Monoclinic BiSb3SSe5 from first principles

BiSb3SSe5 was derived from BiSb3STe5 (Cm; itself made from Sb2Te3 by substitution) by replacing Te by Se.

Method
We optimised the atoms and lattice with plane-wave PBE+D3(BJ) in our DFT code, keeping the symmetry. We then ran r2SCAN+D3(BJ) (our DFT code) and LDA (VASP) on the result.

Computing times, on virtual CPUs of a shared Intel Xeon (Granite Rapids) server
Method | k-points | One run
PBE+D3(BJ) (our DFT code) | 7×7×3 | 2.8 min on 2 CPUs
LDA (VASP) | 7×7×3 | not given
r2SCAN+D3(BJ) (our DFT code) | 7×7×3 | 5.8 min on 1 CPU
One run is the wall time to compute the 10-atom cell from scratch, at fixed geometry with those k-points, plus any analysis of its bands, orbitals and charges, which differs between methods.

A machine-learned potential finds that this structure, once disturbed, distorts and gains at least 41 meV per atom. Spin-orbit coupling is left out of the properties listed below, though the crystal holds Bi. The formation energy's elemental references include the S8 molecule. In PBE+D3(BJ), the conduction edge lies off the points of symmetry and was only roughly located, which at times puts the electron mass 10% or more off. In PBE+D3(BJ), the valence edge lies off the points of symmetry and was only roughly located, which at times puts the hole mass 10% or more off.

Structure
Monoclinic, Cm (No. 8), with a = 14.433 Å, b = 3.955 Å, c = 9.247 Å, β = 94.7°
S 2a (0.8345, 0, 0.346)
Sb 2a (0.0211, 0, 0.794), 2a (0.9806, 0, 0.212), 2a (0.2369, 0, 0.200)
Se 2a (0.1627, 0, 0.629), 2a (0.5656, 0, 0.368), 2a (0.4288, 0, 0.642), 2a (0.3624, 0, 0.008), 2a (0.6386, 0, 0.003)
Bi 2a (0.7688, 0, 0.798)

Bi has 5 Se at 2.77 to 3.01 Å.

Properties
Property | Method and value
Band gap (eV) | PBE+D3(BJ) gives 0.33, r2SCAN+D3(BJ) gives 0.57, LDA gives 0.22
Formation energy (eV/atom) | PBE+D3(BJ) gives −0.276
Volume per atom (Å³) | PBE+D3(BJ) gives 26.30
Harmonic-mean electron mass (m_e) | PBE+D3(BJ) gives 0.143
Harmonic-mean hole mass (m_e) | PBE+D3(BJ) gives 0.34

In PBE+D3(BJ) the gap is nearly direct; the valence edge is mainly Se p.